Relaxed structures: Ti4AlN3

The amount of Ca in Ti4AlN3 was varied, by putting it in place of one Ti atom (3-fold site) in cells of 64 and 16 atoms. In each cell the atoms and the lattice relaxed.

Ti4AlN3 (P63/mmc), relaxed in AM05 (VASP):
{"group": "P6_3/mmc", "cell": {"a": 2.964, "c": 23.264}, "sites": [["Al", "2c", "1/3", "2/3", 0.25], ["N", "2a", 0, 0, 0], ["N", "4f", "1/3", "2/3", 0.6054], ["Ti", "4e", 0, 0, 0.154], ["Ti", "4f", "1/3", "2/3", 0.0537]]}

Ti4AlN3 (P63/mmc), relaxed in SCAN (VASP):
{"group": "P6_3/mmc", "cell": {"a": 2.981, "c": 23.313}, "sites": [["Al", "2c", "1/3", "2/3", 0.25], ["N", "2a", 0, 0, 0], ["N", "4f", "1/3", "2/3", 0.6058], ["Ti", "4e", 0, 0, 0.1554], ["Ti", "4f", "1/3", "2/3", 0.0541]]}

Ti4AlN3 (P63/mmc), relaxed in HSEsol (our DFT code):
{"group": "P6_3/mmc", "cell": {"a": 2.944, "c": 23.142}, "sites": [["Al", "2c", "1/3", "2/3", 0.25], ["N", "2a", 0, 0, 0], ["N", "4f", "1/3", "2/3", 0.6052], ["Ti", "4e", 0, 0, 0.1544], ["Ti", "4f", "1/3", "2/3", 0.0541]]}

Ca substituting for Ti (3-fold site) in Ti4AlN3 (P63/mmc), 3.12% Ca, spin-polarized, relaxed in r2SCAN (our DFT code):
{"group": "P3m1", "cell": {"a": 5.984, "c": 23.524}, "sites": [["Al", "1b", "1/3", "2/3", 0.7497], ["Al", "1c", "2/3", "1/3", 0.2489], ["Al", "3d", 0.1744, 0.3488, 0.2545], ["Al", "3d", 0.3334, 0.1667, 0.7496], ["Ca", "1a", 0, 0, 0.1612], ["N", "1a", 0, 0, 0.5017], ["N", "1a", 0, 0, 0.9977], ["N", "1b", "1/3", "2/3", 0.1034], ["N", "1b", "1/3", "2/3", 0.3972], ["N", "1c", "2/3", "1/3", 0.606], ["N", "1c", "2/3", "1/3", 0.8935], ["N", "3d", 0.0019, 0.501, 0.9975], ["N", "3d", 0.1667, 0.3333, 0.8933], ["N", "3d", 0.1667, 0.3335, 0.606], ["N", "3d", 0.3325, 0.1663, 0.3968], ["N", "3d", 0.345, 0.1725, 0.1012], ["N", "3d", 0.5001, 0.0001, 0.5016], ["Ti", "1a", 0, 0, 0.347], ["Ti", "1a", 0, 0, 0.6549], ["Ti", "1a", 0, 0, 0.8445], ["Ti", "1b", "1/3", "2/3", 0.5549], ["Ti", "1b", "1/3", "2/3", 0.9452], ["Ti", "1c", "2/3", "1/3", 0.0491], ["Ti", "1c", "2/3", "1/3", 0.4483], ["Ti", "3d", 0.1663, 0.3326, 0.4479], ["Ti", "3d", 0.1667, 0.3334, 0.0521], ["Ti", "3d", 0.3329, 0.1664, 0.9443], ["Ti", "3d", 0.3333, 0.1666, 0.5551], ["Ti", "3d", 0.5, 0.0001, 0.6549], ["Ti", "3d", 0.5002, 0.0004, 0.8444], ["Ti", "3d", 0.5003, 0.0006, 0.3487], ["Ti", "3d", 0.5006, 0.0013, 0.151]]}

Ca substituting for Ti (3-fold site) in Ti4AlN3 (P63/mmc), 3.12% Ca, spin-polarized, relaxed in PBEsol (our DFT code):
{"group": "P3m1", "cell": {"a": 5.948, "c": 23.395}, "sites": [["Al", "1b", "1/3", "2/3", 0.7497], ["Al", "1c", "2/3", "1/3", 0.2487], ["Al", "3d", 0.1737, 0.3474, 0.2545], ["Al", "3d", 0.3334, 0.1667, 0.7496], ["Ca", "1a", 0, 0, 0.161], ["N", "1a", 0, 0, 0.5017], ["N", "1a", 0, 0, 0.9978], ["N", "1b", "1/3", "2/3", 0.1036], ["N", "1b", "1/3", "2/3", 0.397], ["N", "1c", "2/3", "1/3", 0.6063], ["N", "1c", "2/3", "1/3", 0.8932], ["N", "3d", 0.002, 0.501, 0.9974], ["N", "3d", 0.1667, 0.3333, 0.8931], ["N", "3d", 0.1667, 0.3335, 0.6063], ["N", "3d", 0.3325, 0.1662, 0.3966], ["N", "3d", 0.3443, 0.1722, 0.1014], ["N", "3d", 0.5, 0.0001, 0.5016], ["Ti", "1a", 0, 0, 0.3476], ["Ti", "1a", 0, 0, 0.6545], ["Ti", "1a", 0, 0, 0.8448], ["Ti", "1b", "1/3", "2/3", 0.5549], ["Ti", "1b", "1/3", "2/3", 0.9451], ["Ti", "1c", "2/3", "1/3", 0.049], ["Ti", "1c", "2/3", "1/3", 0.4484], ["Ti", "3d", 0.1663, 0.3325, 0.4481], ["Ti", "3d", 0.1668, 0.3335, 0.0519], ["Ti", "3d", 0.333, 0.1665, 0.9444], ["Ti", "3d", 0.3333, 0.1666, 0.5551], ["Ti", "3d", 0.5, 0, 0.6545], ["Ti", "3d", 0.5002, 0.0003, 0.8448], ["Ti", "3d", 0.5003, 0.0007, 0.3491], ["Ti", "3d", 0.5008, 0.0017, 0.1505]]}

Ca substituting for Ti (3-fold site) in Ti4AlN3 (P63/mmc), 3.12% Ca, spin-polarized, relaxed in HSE06 (our DFT code):
{"group": "P3m1", "cell": {"a": 5.953, "c": 23.394}, "sites": [["Al", "1b", "1/3", "2/3", 0.7494], ["Al", "1c", "2/3", "1/3", 0.2489], ["Al", "3d", 0.1734, 0.3469, 0.2548], ["Al", "3d", 0.3335, 0.1667, 0.7493], ["Ca", "1a", 0, 0, 0.1617], ["N", "1a", 0, 0, 0.5017], ["N", "1a", 0, 0, 0.9978], ["N", "1b", "1/3", "2/3", 0.1035], ["N", "1b", "1/3", "2/3", 0.3972], ["N", "1c", "2/3", "1/3", 0.6058], ["N", "1c", "2/3", "1/3", 0.8935], ["N", "3d", 0.0018, 0.5009, 0.9974], ["N", "3d", 0.1667, 0.3335, 0.6058], ["N", "3d", 0.1668, 0.3335, 0.8933], ["N", "3d", 0.3325, 0.1663, 0.3969], ["N", "3d", 0.3452, 0.1726, 0.1014], ["N", "3d", 0.5001, 0.0001, 0.5016], ["Ti", "1a", 0, 0, 0.3468], ["Ti", "1a", 0, 0, 0.6547], ["Ti", "1a", 0, 0, 0.8443], ["Ti", "1b", "1/3", "2/3", 0.5549], ["Ti", "1b", "1/3", "2/3", 0.9447], ["Ti", "1c", "2/3", "1/3", 0.0498], ["Ti", "1c", "2/3", "1/3", 0.4483], ["Ti", "3d", 0.1661, 0.3323, 0.4478], ["Ti", "3d", 0.1666, 0.3331, 0.0527], ["Ti", "3d", 0.333, 0.1665, 0.9439], ["Ti", "3d", 0.3332, 0.1666, 0.5551], ["Ti", "3d", 0.5, 0.0001, 0.8442], ["Ti", "3d", 0.5, 0.0001, 0.6546], ["Ti", "3d", 0.5002, 0.0004, 0.151], ["Ti", "3d", 0.5005, 0.001, 0.3491]]}

Ca substituting for Ti (3-fold site) in Ti4AlN3 (P63/mmc), 3.12% Ca, spin-polarized, relaxed in HSEsol (our DFT code):
{"group": "P3m1", "cell": {"a": 5.913, "c": 23.258}, "sites": [["Al", "1b", "1/3", "2/3", 0.7494], ["Al", "1c", "2/3", "1/3", 0.2488], ["Al", "3d", 0.1731, 0.3462, 0.2547], ["Al", "3d", 0.3335, 0.1667, 0.7493], ["Ca", "1a", 0, 0, 0.1616], ["N", "1a", 0, 0, 0.5017], ["N", "1a", 0, 0, 0.9978], ["N", "1b", "1/3", "2/3", 0.1036], ["N", "1b", "1/3", "2/3", 0.3972], ["N", "1c", "2/3", "1/3", 0.6059], ["N", "1c", "2/3", "1/3", 0.8935], ["N", "3d", 0.0018, 0.5009, 0.9975], ["N", "3d", 0.1667, 0.3335, 0.6058], ["N", "3d", 0.1668, 0.3335, 0.8932], ["N", "3d", 0.3325, 0.1662, 0.3969], ["N", "3d", 0.3449, 0.1725, 0.1015], ["N", "3d", 0.5001, 0.0001, 0.5016], ["Ti", "1a", 0, 0, 0.347], ["Ti", "1a", 0, 0, 0.6546], ["Ti", "1a", 0, 0, 0.8444], ["Ti", "1b", "1/3", "2/3", 0.5549], ["Ti", "1b", "1/3", "2/3", 0.9447], ["Ti", "1c", "2/3", "1/3", 0.0497], ["Ti", "1c", "2/3", "1/3", 0.4483], ["Ti", "3d", 0.1661, 0.3323, 0.4478], ["Ti", "3d", 0.1666, 0.3331, 0.0526], ["Ti", "3d", 0.333, 0.1665, 0.944], ["Ti", "3d", 0.3332, 0.1666, 0.5551], ["Ti", "3d", 0.5, 0, 0.8443], ["Ti", "3d", 0.5, 0.0001, 0.6545], ["Ti", "3d", 0.5003, 0.0006, 0.1509], ["Ti", "3d", 0.5005, 0.001, 0.3491]]}

Ca substituting for Ti (3-fold site) in Ti4AlN3 (P63/mmc), 12.5% Ca, spin-polarized, relaxed in r2SCAN (our DFT code):
16
Lattice="3.0126 0 0 -1.5063 2.609 0 0 0 24.1265" pbc="T T T"
Ti 0 1.739 0.993
N 1.506 0.87 2.123
Ca 0 0 3.663
Al 0 1.739 6.402
Ti 0 0 8.66
N 1.506 0.87 9.785
Ti 0 1.739 10.989
N 0 0 12.24
Ti 1.506 0.87 13.486
N 0 1.739 14.683
Ti 0 0 15.823
Al 1.506 0.87 18.051
Ti 0 0 20.277
N 0 1.739 21.419
Ti 1.506 0.87 22.625
N 0 0 23.856

Ca substituting for Ti (3-fold site) in Ti4AlN3 (P63/mmc), 12.5% Ca, spin-polarized, relaxed in PBEsol (our DFT code):
16
Lattice="2.9947 0 0 -1.4974 2.5935 0 0 0 23.9788" pbc="T T T"
Ti 0 1.729 0.981
N 1.497 0.864 2.11
Ca 0 0 3.633
Al 0 1.729 6.365
Ti 0 0 8.622
N 1.497 0.864 9.719
Ti 0 1.729 10.929
N 0 0 12.165
Ti 1.497 0.864 13.397
N 0 1.729 14.598
Ti 0 0 15.717
Al 1.497 0.864 17.942
Ti 0 0 20.165
N 0 1.729 21.281
Ti 1.497 0.864 22.488
N 0 0 23.708

Ca substituting for Ti (3-fold site) in Ti4AlN3 (P63/mmc), 12.5% Ca, spin-polarized, relaxed in AM05 (VASP):
16
Lattice="2.9957 0 0 -1.4978 2.5943 0 0 0 23.9974" pbc="T T T"
Ti 0 1.73 0.981
N 1.498 0.865 2.115
Ca 0 0 3.635
Al 0 1.73 6.369
Ti 0 0 8.628
N 1.498 0.865 9.726
Ti 0 1.73 10.937
N 0 0 12.174
Ti 1.498 0.865 13.407
N 0 1.73 14.61
Ti 0 0 15.73
Al 1.498 0.865 17.956
Ti 0 0 20.18
N 0 1.73 21.297
Ti 1.498 0.865 22.506
N 0 0 23.726

Ca substituting for Ti (3-fold site) in Ti4AlN3 (P63/mmc), 12.5% Ca, spin-polarized, relaxed in SCAN (VASP):
16
Lattice="3.0145 0 0 -1.5073 2.6106 0 0 0 24.091" pbc="T T T"
Ti 0 1.74 0.965
N 1.507 0.87 2.098
Ca 0 0 3.649
Al 0 1.74 6.394
Ti 0 0 8.666
N 1.507 0.87 9.795
Ti 0 1.74 11.001
N 0 0 12.253
Ti 1.507 0.87 13.498
N 0 1.74 14.69
Ti 0 0 15.831
Al 1.507 0.87 18.021
Ti 0 0 20.212
N 0 1.74 21.354
Ti 1.507 0.87 22.555
N 0 0 23.791
